Relaxed structures: La4YAu5

Films of La4YAu5 were cut with (110) or (101) faces. Each has the bulk's composition, and bare surfaces. Indices refer to the conventional cell of the ordered crystal (P4/mmm). On the cubic axes of the simpler crystal in which Y and La aren't told apart, (110) is of the type {110} and (101) is of the type {510}. The in-plane lattice was held at the bulk's, and all atoms relaxed.

La4YAu5 (P4/mmm), relaxed in PBEsol:
{"group": "P4/mmm", "cell": {"a": 3.666, "c": 18.591}, "sites": [["Au", "1d", 0.5, 0.5, 0.5], ["Au", "2h", 0.5, 0.5, 0.0871], ["Au", "2h", 0.5, 0.5, 0.2969], ["La", "2g", 0, 0, 0.1949], ["La", "2g", 0, 0, 0.3982], ["Y", "1a", 0, 0, 0]]}

The (110) surface of La4YAu5 (P4/mmm), 10.4 Å film, relaxed in r2SCAN:
40
Lattice="18.7743 0 0 0 5.267 0 0 0 20.7767" pbc="T T F"
La 7.482 2.634 6.259
La 11.292 2.634 6.259
La 3.66 2.634 6.404
La 15.114 2.634 6.404
Y 0 2.634 6.573
Au 5.592 0 6.696
Au 9.387 0 6.675
Au 13.182 0 6.696
Au 1.712 0 6.804
Au 17.062 0 6.804
Au 5.66 2.634 8.75
Au 9.387 2.634 8.693
Au 13.115 2.634 8.75
Au 1.688 2.634 8.938
Au 17.086 2.634 8.938
Y 0 0 9.179
La 3.731 0 9.197
La 7.514 0 9.159
La 11.26 0 9.159
La 15.043 0 9.197
Y 0 2.634 11.597
La 3.731 2.634 11.58
La 7.514 2.634 11.618
La 11.26 2.634 11.618
La 15.043 2.634 11.58
Au 1.688 0 11.839
Au 17.086 0 11.839
Au 5.66 0 12.027
Au 13.115 0 12.027
Au 9.387 0 12.084
Au 1.712 2.634 13.972
Au 17.062 2.634 13.972
Au 5.592 2.634 14.08
Au 9.387 2.634 14.102
Au 13.182 2.634 14.08
Y 0 0 14.204
La 3.66 0 14.373
La 15.114 0 14.373
La 7.482 0 14.518
La 11.292 0 14.518

The (110) surface of La4YAu5 (P4/mmm), 10.4 Å film, relaxed in PBEsol:
40
Lattice="18.5909 0 0 0 5.1843 0 0 0 20.7767" pbc="T T F"
La 7.409 2.592 6.304
La 11.182 2.592 6.304
La 3.631 2.592 6.459
La 14.959 2.592 6.459
Y 0 2.592 6.569
Au 5.541 0 6.788
Au 9.295 0 6.758
Au 13.049 0 6.788
Au 1.713 0 6.871
Au 16.878 0 6.871
Au 9.295 2.592 8.7
Au 5.61 2.592 8.756
Au 12.981 2.592 8.756
Au 1.661 2.592 8.921
Au 16.93 2.592 8.921
Y 0 0 9.197
La 7.445 0 9.218
La 11.146 0 9.218
La 3.698 0 9.275
La 14.893 0 9.275
La 3.698 2.592 11.501
La 14.893 2.592 11.501
Y 0 2.592 11.579
La 7.445 2.592 11.559
La 11.146 2.592 11.559
Au 1.661 0 11.855
Au 16.93 0 11.855
Au 5.61 0 12.021
Au 12.981 0 12.021
Au 9.295 0 12.077
Au 1.713 2.592 13.906
Au 16.878 2.592 13.906
Au 5.541 2.592 13.989
Au 9.295 2.592 14.019
Au 13.049 2.592 13.989
Y 0 0 14.208
La 3.631 0 14.317
La 14.959 0 14.317
La 7.409 0 14.473
La 11.182 0 14.473

The (101) surface of La4YAu5 (P4/mmm), 14.4 Å film, relaxed in r2SCAN:
40
Lattice="19.1401 0 0 0 3.7244 0 0 0 26.7605" pbc="T T F"
La 10.65 0 6.573
Au 1.129 1.862 6.795
Au 4.723 1.862 7.03
La 14.527 0 7.682
Y 18.363 0 8.126
Au 9.05 1.862 8.278
Au 12.203 1.862 8.48
La 2.844 0 8.576
La 6.621 0 8.757
Au 16.398 1.862 9.346
Au 0.345 1.862 10.203
La 10.338 0 10.447
Au 4.615 1.862 10.637
La 13.941 0 11.014
Au 7.86 1.862 11.095
Y 17.521 0 11.616
La 2.182 0 12.051
Au 11.845 1.862 12.691
La 6.071 0 12.831
Au 15.593 1.862 13.235
Au 19.105 1.862 13.526
La 9.487 0 13.93
Au 3.713 1.862 14.07
La 13.376 0 14.709
Y 17.177 0 15.145
La 1.617 0 15.747
Au 7.698 1.862 15.666
Au 10.942 1.862 16.123
La 5.22 0 16.313
Au 15.213 1.862 16.557
Au 18.301 1.862 17.414
La 8.936 0 18.004
La 12.714 0 18.184
Au 3.355 1.862 18.281
Au 6.508 1.862 18.482
Y 16.335 0 18.635
La 1.031 0 19.078
Au 10.835 1.862 19.731
Au 14.429 1.862 19.966
La 4.908 0 20.187

The (101) surface of La4YAu5 (P4/mmm), 14.4 Å film, relaxed in PBEsol:
40
Lattice="18.9489 0 0 0 3.6659 0 0 0 26.7605" pbc="T T F"
La 10.581 0 6.677
Au 1.348 1.833 6.975
Au 4.426 1.833 7.179
La 14.416 0 7.771
Y 18.254 0 8.128
Au 8.929 1.833 8.32
Au 12.074 1.833 8.593
La 6.492 0 8.749
La 2.806 0 8.924
Au 16.292 1.833 9.376
Au 0.34 1.833 10.261
La 10.181 0 10.485
Au 4.655 1.833 10.758
La 13.799 0 10.979
Au 7.724 1.833 11.084
Y 17.338 0 11.621
La 2.154 0 12.184
Au 11.691 1.833 12.626
La 6.043 0 12.904
Au 15.476 1.833 13.226
Au 18.876 1.833 13.535
La 9.36 0 13.856
Au 3.712 1.833 14.135
La 13.249 0 14.577
Y 17.013 0 15.139
Au 7.679 1.833 15.677
La 1.603 0 15.782
Au 10.747 1.833 16.003
La 5.221 0 16.276
Au 15.062 1.833 16.499
Au 18.059 1.833 17.384
La 12.597 0 17.836
La 8.91 0 18.011
Au 3.329 1.833 18.167
Au 6.474 1.833 18.441
Y 16.097 0 18.633
La 0.987 0 18.989
Au 10.977 1.833 19.581
Au 14.055 1.833 19.786
La 4.822 0 20.083
